Relaxed structures: Y2RhGa6

One point defect at a time was put into Y2RhGa6: Rh-on-Ga antisite; N interstitial. The perfect cell has 27 atoms. Its lattice was held, and the atoms relaxed.

Y2RhGa6 (P-3), relaxed in r2SCAN:
{"group": "P-3", "cell": {"a": 5.778, "c": 5.672}, "sites": [["Ga", "6g", 0.1753, 0.3511, 0.3205], ["Rh", "1a", 0, 0, 0], ["Y", "2d", "1/3", "2/3", 0.8495]]}

Y2RhGa6 (P-3), relaxed in PBEsol:
{"group": "P-3", "cell": {"a": 5.743, "c": 5.621}, "sites": [["Ga", "6g", 0.1757, 0.3522, 0.3199], ["Rh", "1a", 0, 0, 0], ["Y", "2d", "1/3", "2/3", 0.8488]]}

A neutral Rh-on-Ga antisite in Y2RhGa6 (P-3), 27-atom cell, relaxed in r2SCAN:
27
Lattice="-5.7784 0 -5.6719 2.8892 5.0042 -5.6719 2.8892 -5.0042 -5.6719" pbc="T T T"
Rh 1.637 0.979 -13.315
Ga 0.017 -1.634 -13.196
Ga -1.395 0.825 -13.114
Rh -0.028 -0.104 -11.229
Y 0.033 -3.308 -10.489
Y 2.853 1.629 -10.48
Y -2.887 1.673 -10.475
Ga 4.233 -0.89 -9.556
Ga -2.886 -3.285 -9.475
Ga -1.593 -0.888 -9.477
Ga -0.013 1.767 -9.515
Ga -1.416 4.198 -9.528
Ga 1.56 -0.872 -9.448
Ga 1.289 -4.148 -7.574
Ga -0.049 -1.792 -7.527
Ga -4.222 0.868 -7.493
Ga -1.511 0.892 -7.492
Ga 2.914 3.253 -7.463
Ga 1.531 0.915 -7.446
Y 2.86 -1.684 -6.578
Y -2.845 -1.714 -6.529
Y -0.011 3.407 -6.545
Rh 2.843 -4.907 -5.704
Rh -0.024 -0.064 -5.68
Ga 1.5 -0.904 -3.856
Ga 0.036 1.707 -3.85
Ga -1.535 -0.925 -3.844

A neutral Rh-on-Ga antisite in Y2RhGa6 (P-3), 27-atom cell, relaxed in PBEsol:
27
Lattice="-5.7435 0 -5.6211 2.8717 4.974 -5.6211 2.8717 -4.974 -5.6211" pbc="T T T"
Rh 1.604 0.957 -13.187
Ga 0.023 -1.631 -13.066
Ga -1.392 0.829 -12.995
Rh -0.012 -0.081 -11.126
Y 0.032 -3.286 -10.391
Y 2.83 1.613 -10.385
Y -2.869 1.661 -10.376
Ga 4.212 -0.887 -9.468
Ga -1.401 4.176 -9.451
Ga -2.865 -3.258 -9.404
Ga -1.581 -0.882 -9.397
Ga 1.553 -0.881 -9.365
Ga -0.02 1.771 -9.427
Ga 1.27 -4.117 -7.503
Ga -0.053 -1.794 -7.452
Ga -4.193 0.87 -7.421
Ga -1.51 0.894 -7.416
Ga 1.527 0.908 -7.381
Ga 2.903 3.22 -7.396
Y -2.832 -1.696 -6.47
Y 2.844 -1.675 -6.521
Y -0.006 3.383 -6.487
Rh 2.816 -4.889 -5.661
Rh -0.016 -0.061 -5.634
Ga -1.52 -0.916 -3.814
Ga 1.497 -0.905 -3.826
Ga 0.031 1.702 -3.825

A neutral N interstitial in Y2RhGa6 (P-3), 27-atom cell, relaxed in r2SCAN:
{"group": "R3", "cell": {"a": 10.008, "c": 17.016}, "sites": [["Ga", "9b", 0.0003, 0.8067, 0.44], ["Ga", "9b", 0.0058, 0.8506, 0.7655], ["Ga", "9b", 0.011, 0.4909, 0.8877], ["Ga", "9b", 0.1524, 0.3424, 0.5523], ["Ga", "9b", 0.1571, 0.1525, 0.0981], ["Ga", "9b", 0.1653, 0.3369, 0.8886], ["N", "3a", 0, 0, 0.4192], ["Rh", "9b", 0.0049, 0.6802, 0.6583], ["Y", "3a", 0, 0, 0.2846], ["Y", "3a", 0, 0, 0.5899], ["Y", "3a", 0, 0, 0.9438], ["Y", "9b", 0.0009, 0.3333, 0.0449]]}

A neutral N interstitial in Y2RhGa6 (P-3), 27-atom cell, relaxed in PBEsol:
{"group": "R3", "cell": {"a": 9.948, "c": 16.863}, "sites": [["Ga", "9b", 0, 0.8057, 0.7786], ["Ga", "9b", 0.0066, 0.8516, 0.104], ["Ga", "9b", 0.0118, 0.4908, 0.2265], ["Ga", "9b", 0.1516, 0.343, 0.891], ["Ga", "9b", 0.1569, 0.1516, 0.4362], ["Ga", "9b", 0.1655, 0.337, 0.2275], ["N", "3a", 0, 0, 0.7584], ["Rh", "9b", 0.0061, 0.6819, 0.9964], ["Y", "3a", 0, 0, 0.2821], ["Y", "3a", 0, 0, 0.6234], ["Y", "3a", 0, 0, 0.9265], ["Y", "9b", 0.0019, 0.3345, 0.3835]]}
